Relaxed structures: TaPtSi

Biaxial strain was applied to TaPtSi in the (001) plane. Positive strain is tensile. The atoms and the rest of the lattice relaxed, so that the only stress is the imposed one.

TaPtSi (Pnma), relaxed in r2SCAN+D3(BJ)-ATM+SOC:
{"group": "Pnma", "cell": {"a": 6.411, "b": 3.793, "c": 7.371}, "sites": [["Pt", "4c", 0.1527, 0.25, 0.431], ["Si", "4c", 0.2296, 0.75, 0.6257], ["Ta", "4c", 0.0254, 0.25, 0.8375]]}

TaPtSi (Pnma), relaxed in HSE12:
{"group": "Pnma", "cell": {"a": 6.439, "b": 3.785, "c": 7.362}, "sites": [["Pt", "4c", 0.1522, 0.25, 0.4327], ["Si", "4c", 0.2298, 0.75, 0.6268], ["Ta", "4c", 0.0257, 0.25, 0.8383]]}

TaPtSi (Pnma), -0.75% biaxial strain in the (001) plane, relaxed in r2SCAN:
{"group": "Pnma", "cell": {"a": 6.386, "b": 3.773, "c": 7.456}, "sites": [["Pt", "4c", 0.1521, 0.25, 0.4295], ["Si", "4c", 0.2289, 0.75, 0.6265], ["Ta", "4c", 0.0253, 0.25, 0.8391]]}

TaPtSi (Pnma), -0.75% biaxial strain in the (001) plane, relaxed in PBEsol:
{"group": "Pnma", "cell": {"a": 6.339, "b": 3.777, "c": 7.422}, "sites": [["Pt", "4c", 0.1522, 0.25, 0.4309], ["Si", "4c", 0.2307, 0.75, 0.6263], ["Ta", "4c", 0.026, 0.25, 0.837]]}

TaPtSi (Pnma), -0.75% biaxial strain in the (001) plane, relaxed in r2SCAN+D3(BJ)-ATM+SOC:
{"group": "Pnma", "cell": {"a": 6.362, "b": 3.765, "c": 7.428}, "sites": [["Pt", "4c", 0.1523, 0.25, 0.4297], ["Si", "4c", 0.2293, 0.75, 0.6263], ["Ta", "4c", 0.0254, 0.25, 0.8384]]}

TaPtSi (Pnma), -0.75% biaxial strain in the (001) plane, relaxed in HSE06:
{"group": "Pnma", "cell": {"a": 6.389, "b": 3.764, "c": 7.438}, "sites": [["Pt", "4c", 0.1518, 0.25, 0.4304], ["Si", "4c", 0.229, 0.75, 0.6271], ["Ta", "4c", 0.0253, 0.25, 0.8395]]}

TaPtSi (Pnma), -0.75% biaxial strain in the (001) plane, relaxed in HSE12:
{"group": "Pnma", "cell": {"a": 6.389, "b": 3.757, "c": 7.426}, "sites": [["Pt", "4c", 0.1515, 0.25, 0.4308], ["Si", "4c", 0.2291, 0.75, 0.6274], ["Ta", "4c", 0.0254, 0.25, 0.8397]]}

TaPtSi (Pnma), +0.75% biaxial strain in the (001) plane, relaxed in r2SCAN:
{"group": "Pnma", "cell": {"a": 6.482, "b": 3.83, "c": 7.344}, "sites": [["Pt", "4c", 0.1532, 0.25, 0.4322], ["Si", "4c", 0.2294, 0.75, 0.6253], ["Ta", "4c", 0.0254, 0.25, 0.8374]]}

TaPtSi (Pnma), +0.75% biaxial strain in the (001) plane, relaxed in PBEsol:
{"group": "Pnma", "cell": {"a": 6.434, "b": 3.834, "c": 7.314}, "sites": [["Pt", "4c", 0.1531, 0.25, 0.4332], ["Si", "4c", 0.2311, 0.75, 0.6249], ["Ta", "4c", 0.0258, 0.25, 0.8352]]}

TaPtSi (Pnma), +0.75% biaxial strain in the (001) plane, relaxed in r2SCAN+D3(BJ)-ATM+SOC:
{"group": "Pnma", "cell": {"a": 6.459, "b": 3.822, "c": 7.318}, "sites": [["Pt", "4c", 0.1533, 0.25, 0.4321], ["Si", "4c", 0.2297, 0.75, 0.625], ["Ta", "4c", 0.0253, 0.25, 0.8368]]}

TaPtSi (Pnma), +0.75% biaxial strain in the (001) plane, relaxed in HSE06:
{"group": "Pnma", "cell": {"a": 6.486, "b": 3.821, "c": 7.323}, "sites": [["Pt", "4c", 0.1531, 0.25, 0.4335], ["Si", "4c", 0.2298, 0.75, 0.6258], ["Ta", "4c", 0.0254, 0.25, 0.8374]]}

TaPtSi (Pnma), +0.75% biaxial strain in the (001) plane, relaxed in HSE12:
{"group": "Pnma", "cell": {"a": 6.485, "b": 3.813, "c": 7.311}, "sites": [["Pt", "4c", 0.1529, 0.25, 0.434], ["Si", "4c", 0.23, 0.75, 0.6262], ["Ta", "4c", 0.0256, 0.25, 0.8374]]}

TaPtSi (Pnma), +1.5% biaxial strain in the (001) plane, relaxed in r2SCAN:
{"group": "Pnma", "cell": {"a": 6.531, "b": 3.859, "c": 7.296}, "sites": [["Pt", "4c", 0.1537, 0.25, 0.4332], ["Si", "4c", 0.2294, 0.75, 0.6246], ["Ta", "4c", 0.0252, 0.25, 0.8368]]}

TaPtSi (Pnma), +1.5% biaxial strain in the (001) plane, relaxed in PBEsol:
{"group": "Pnma", "cell": {"a": 6.482, "b": 3.862, "c": 7.267}, "sites": [["Pt", "4c", 0.1535, 0.25, 0.4341], ["Si", "4c", 0.231, 0.75, 0.6242], ["Ta", "4c", 0.0255, 0.25, 0.8346]]}

TaPtSi (Pnma), +1.5% biaxial strain in the (001) plane, relaxed in r2SCAN+D3(BJ)-ATM+SOC:
{"group": "Pnma", "cell": {"a": 6.507, "b": 3.85, "c": 7.27}, "sites": [["Pt", "4c", 0.1539, 0.25, 0.4331], ["Si", "4c", 0.2296, 0.75, 0.6243], ["Ta", "4c", 0.025, 0.25, 0.8362]]}

TaPtSi (Pnma), +1.5% biaxial strain in the (001) plane, relaxed in HSE06:
{"group": "Pnma", "cell": {"a": 6.534, "b": 3.849, "c": 7.277}, "sites": [["Pt", "4c", 0.1539, 0.25, 0.4344], ["Si", "4c", 0.2297, 0.75, 0.6251], ["Ta", "4c", 0.0251, 0.25, 0.8368]]}

TaPtSi (Pnma), +1.5% biaxial strain in the (001) plane, relaxed in HSE12:
{"group": "Pnma", "cell": {"a": 6.533, "b": 3.842, "c": 7.266}, "sites": [["Pt", "4c", 0.1537, 0.25, 0.4349], ["Si", "4c", 0.2298, 0.75, 0.6255], ["Ta", "4c", 0.0252, 0.25, 0.8369]]}

TaPtSi (Pnma), +1.5% biaxial strain in the (001) plane, other dimensions held, relaxed in r2SCAN:
{"group": "Pnma", "cell": {"a": 6.531, "b": 3.859, "c": 7.398}, "sites": [["Pt", "4c", 0.1543, 0.25, 0.431], ["Si", "4c", 0.228, 0.75, 0.6247], ["Ta", "4c", 0.0247, 0.25, 0.8383]]}

TaPtSi (Pnma), +1.5% biaxial strain in the (001) plane, other dimensions held, relaxed in PBEsol:
{"group": "Pnma", "cell": {"a": 6.482, "b": 3.862, "c": 7.365}, "sites": [["Pt", "4c", 0.1541, 0.25, 0.4323], ["Si", "4c", 0.2298, 0.75, 0.6244], ["Ta", "4c", 0.0252, 0.25, 0.8359]]}

TaPtSi (Pnma), +1.5% biaxial strain in the (001) plane, other dimensions held, relaxed in r2SCAN+D3(BJ)-ATM+SOC:
{"group": "Pnma", "cell": {"a": 6.507, "b": 3.85, "c": 7.371}, "sites": [["Pt", "4c", 0.1544, 0.25, 0.4309], ["Si", "4c", 0.2283, 0.75, 0.6243], ["Ta", "4c", 0.0246, 0.25, 0.8376]]}

TaPtSi (Pnma), +1.5% biaxial strain in the (001) plane, other dimensions held, relaxed in HSE06:
{"group": "Pnma", "cell": {"a": 6.534, "b": 3.849, "c": 7.376}, "sites": [["Pt", "4c", 0.1544, 0.25, 0.4323], ["Si", "4c", 0.2284, 0.75, 0.6252], ["Ta", "4c", 0.0247, 0.25, 0.8381]]}

TaPtSi (Pnma), +1.5% biaxial strain in the (001) plane, other dimensions held, relaxed in HSE12:
{"group": "Pnma", "cell": {"a": 6.533, "b": 3.842, "c": 7.363}, "sites": [["Pt", "4c", 0.1542, 0.25, 0.4329], ["Si", "4c", 0.2286, 0.75, 0.6255], ["Ta", "4c", 0.0248, 0.25, 0.8381]]}
